Fe3As2 (P-3m1)

Fe3As2 was modelled from Ru3P2 (P-3m1) by replacing P by As, then replacing Ru by Fe.

PBEsol: plane-wave DFT (our DFT code), gave the structure
SevenNet-0: machine-learned potential, relaxed for itself
rMS-RPBEl: meta-GGA DFT (VASP), relaxed for itself

Computing times, on virtual CPUs of a shared AMD EPYC server
Method | k-points | One run
PBEsol (our DFT code) | 10×10×7 | 50 s on 1 CPU
rMS-RPBEl (VASP) | 10×10×7 | not given
HSE06 (our DFT code) | 8×8×6 | 48 s on 8 CPUs
SevenNet-0 | n/a | under 1 s on 1 CPU
PBEsol+DMFT (w2dynamics) | 16×16×10 | not given
One run is the wall time to compute the 5-atom cell from scratch, at fixed geometry with those k-points, plus any analysis of its bands, orbitals and charges, which differs between methods. DMFT's k-points and times are for primitive cells, which can have fewer atoms, and one run covers its bands and all the iterations of its loop.

rMS-RPBEl is a regularised meta-GGA “made simple”, meant for molecules on metals. The density of states is a broadened average over interpolated bands, and can be 20% or more from the value at the Fermi level itself. Bulk Fe3As2 was computed with parallel spins. At its relaxed geometry under PBEsol, the lower of two antiparallel starts ends within 15 meV per magnetic atom, so the true order is left open.

{"space_group": "P-3m1 (No. 164)", "abc_angstrom": [3.8, 3.8, 5.081], "angles": [90, 90, 120], "sites": [["As", "2d", 0.6667, 0.3333, 0.2229], ["Fe", "1a", 0, 0, 0], ["Fe", "2d", 0.3333, 0.6667, 0.3238]]}

Property | PBEsol | SevenNet-0 | rMS-RPBEl
Formation energy (eV/atom) | −0.014 | −0.045 | 0.084
Spin moment per atom (μB) | 0.17 | n/a | 0.19
Volume per atom (Å³) | 12.71 | 13.74 | 13.19
Bulk modulus (GPa) | 167 | 109 | n/a
Density of states at E_F (states/eV per atom) | 1.08 | n/a | 0.54
Shear modulus (GPa) | 63 | 16 | n/a

It has no band gap in PBEsol, and the states at the Fermi level are mainly Fe d. r2SCAN in the program VASP has no result, as its relaxation didn't settle in 14 steps. Dynamical mean-field theory (PBEsol+DMFT in w2dynamics; U = 6.6 eV and J = 0.82 eV on Fe d; a static U of 2 eV on As p) describes the paramagnet at 600 K. Such results depend on U and J, and some true Mott insulators stay metals. The paramagnet is a Fermi liquid. It has a mass enhancement of 1.8 and unscreened d moments of up to 0.8 μB.

At 0 K, PBEsol finds no imaginary vibration at the zone centre, though SevenNet-0 finds it unstable, with imaginary vibration in a supercell of 40 atoms (down to 47i cm⁻¹).